Relaxed structures: ZrCuGeAs

Films of ZrCuGeAs with (100) faces were cut to different thicknesses. Each has the bulk's composition, and bare surfaces. The in-plane lattice was held at the bulk's, and all atoms relaxed.

The (100) surface of ZrCuGeAs (P4/nmm), 3.7 Å film, relaxed in r2SCAN:
8
Lattice="3.7123 0 0 0 9.6652 0 0 0 14.8484" pbc="T T F"
As 1.856 8.613 5.921
Cu 0 0.343 6.599
Ge 0 4.458 6.618
Zr 0 7.121 7.152
Zr 1.856 2.544 7.697
Ge 1.856 5.207 8.23
Cu 1.856 9.322 8.249
As 0 1.052 8.927

The (100) surface of ZrCuGeAs (P4/nmm), 3.7 Å film, relaxed in PBEsol:
8
Lattice="3.6968 0 0 0 9.4692 0 0 0 14.8484" pbc="T T F"
As 1.848 8.5 5.922
Cu 0 0.409 6.568
Ge 0 4.344 6.635
Zr 0 7.024 7.176
Zr 1.848 2.445 7.673
Ge 1.848 5.125 8.214
Cu 1.848 9.061 8.28
As 0 0.969 8.927

The (100) surface of ZrCuGeAs (P4/nmm), 5.5 Å film, relaxed in r2SCAN:
12
Lattice="3.7123 0 0 0 9.6652 0 0 0 16.6969" pbc="T T F"
As 1.856 8.177 6.365
Ge 0 4.733 6.471
Zr 1.856 2.467 6.628
Cu 0 9.66 6.633
As 0 1.852 8.348
Ge 1.856 4.796 8.348
Zr 0 7.056 8.348
Cu 1.856 9.623 8.348
Zr 1.856 2.467 10.069
Cu 0 9.66 10.064
Ge 0 4.733 10.226
As 1.856 8.177 10.332

The (100) surface of ZrCuGeAs (P4/nmm), 5.5 Å film, relaxed in PBEsol:
12
Lattice="3.6968 0 0 0 9.4692 0 0 0 16.6969" pbc="T T F"
As 1.848 7.975 6.378
Ge 0 4.636 6.472
Cu 0 0.008 6.621
Zr 1.848 2.393 6.619
As 0 1.862 8.348
Ge 1.848 4.714 8.348
Zr 0 6.948 8.348
Cu 1.848 9.426 8.348
Cu 0 0.008 10.076
Zr 1.848 2.393 10.078
Ge 0 4.636 10.225
As 1.848 7.975 10.319

The (100) surface of ZrCuGeAs (P4/nmm), 7.4 Å film, relaxed in r2SCAN:
16
Lattice="3.7123 0 0 0 9.6652 0 0 0 18.5453" pbc="T T F"
As 1.856 8.385 6.269
Ge 0 4.684 6.455
Cu 0 0.099 6.744
Zr 1.856 2.517 6.796
Zr 0 7.08 8.083
Ge 1.856 4.83 8.228
Cu 1.856 0.007 8.408
As 0 1.799 8.552
As 1.856 7.866 9.993
Cu 0 9.658 10.137
Ge 0 4.836 10.318
Zr 1.856 2.585 10.462
Zr 0 7.148 11.749
Cu 1.856 9.566 11.801
Ge 1.856 4.981 12.09
As 0 1.281 12.277

The (100) surface of ZrCuGeAs (P4/nmm), 7.4 Å film, relaxed in PBEsol:
16
Lattice="3.6968 0 0 0 9.4692 0 0 0 18.5453" pbc="T T F"
As 1.848 8.22 6.282
Ge 0 4.61 6.46
Cu 0 0.138 6.718
Zr 1.848 2.431 6.769
Zr 0 6.973 8.118
Ge 1.848 4.732 8.251
Cu 1.848 0.002 8.418
As 0 1.808 8.54
As 1.848 7.661 10.005
Cu 0 9.467 10.128
Ge 0 4.737 10.295
Zr 1.848 2.496 10.427
Zr 0 7.038 11.776
Cu 1.848 9.331 11.827
Ge 1.848 4.86 12.085
As 0 1.249 12.263

The (100) surface of ZrCuGeAs (P4/nmm), 9.2 Å film, relaxed in r2SCAN:
20
Lattice="3.7123 0 0 0 9.6652 0 0 0 20.3937" pbc="T T F"
As 1.856 8.243 6.346
Ge 0 4.704 6.411
Zr 1.856 2.558 6.714
Cu 0 9.646 6.72
Ge 1.856 4.842 8.23
Zr 0 7.051 8.229
As 0 1.707 8.409
Cu 1.856 9.612 8.445
Zr 1.856 2.645 10.197
Ge 0 4.865 10.197
As 1.856 7.879 10.197
Cu 0 9.608 10.197
Cu 1.856 9.612 11.949
As 0 1.707 11.984
Ge 1.856 4.842 12.164
Zr 0 7.051 12.164
Zr 1.856 2.558 13.68
Cu 0 9.646 13.673
Ge 0 4.704 13.983
As 1.856 8.243 14.048

The (100) surface of ZrCuGeAs (P4/nmm), 9.2 Å film, relaxed in PBEsol:
20
Lattice="3.6968 0 0 0 9.4692 0 0 0 20.3937" pbc="T T F"
Ge 0 4.617 6.429
As 1.848 8.061 6.368
Cu 0 0.02 6.691
Zr 1.848 2.452 6.694
Ge 1.848 4.735 8.242
Zr 0 6.925 8.253
As 0 1.715 8.402
Cu 1.848 9.416 8.45
Zr 1.848 2.544 10.197
Ge 0 4.751 10.197
As 1.848 7.7 10.197
Cu 0 9.44 10.197
Cu 1.848 9.416 11.944
As 0 1.715 11.992
Zr 0 6.925 12.141
Ge 1.848 4.735 12.152
Cu 0 0.02 13.703
Zr 1.848 2.452 13.7
Ge 0 4.617 13.965
As 1.848 8.061 14.026
